Crystal record: Cu2RhNiAl4 (Pmm2)

This crystal was derived from Ru2RhNiAl4 (Pmm2; itself made from RuAl by substitution) by replacing Ru by Cu.

We optimised the atoms and lattice with plane-wave r2SCAN in VASP, keeping the symmetry. For comparison we relaxed it with the machine-learned potential PET-OMat-S.

Computing times, on virtual CPUs of a shared Intel Xeon server
Method | k-points | One run
r2SCAN (VASP) | 13×10×5 | not given
r2SCAN (GPAW) | 13×10×5 | 3.5 min on 8 CPUs
SCAN (GPAW) | 13×10×5 | 5.6 min on 6 CPUs
PET-OMat-S | n/a | under 1 s on 1 CPU
One run is the wall time to compute the 8-atom cell from scratch, at fixed geometry with those k-points, plus any analysis of its bands, orbitals and charges, which differs between methods.

The properties listed below are for a state with no moment on Ni. The density of states is a broadened average over interpolated bands, and can be 20% or more from the value at the Fermi level itself.

Orthorhombic, Pmm2 (No. 25), with a = 2.950 Å, b = 4.145 Å, c = 8.325 Å
Al 1a (0, 0, 0.997), 1b (0, 1/2, 0.262), 1a (0, 0, 0.497), 1b (0, 1/2, 0.745)
Ni 1d (1/2, 1/2, 0.508)
Cu 1d (1/2, 1/2, 0.998), 1c (1/2, 0, 0.746)
Rh 1c (1/2, 0, 0.245)

At 0 K, PET-OMat-S finds no imaginary vibration in a supercell of 64 atoms.

Property | r2SCAN | PET-OMat-S
Formation energy (eV/atom) | −0.585 | −0.539
Volume per atom (Å³) | 12.73 | 13.04
Bulk modulus (GPa) | n/a | 142
Density of states within 0.4 eV of E_F (states/eV per atom) | 0.30 | n/a

It has no band gap in r2SCAN, and the states at the Fermi level are mainly Rh d and Ni d.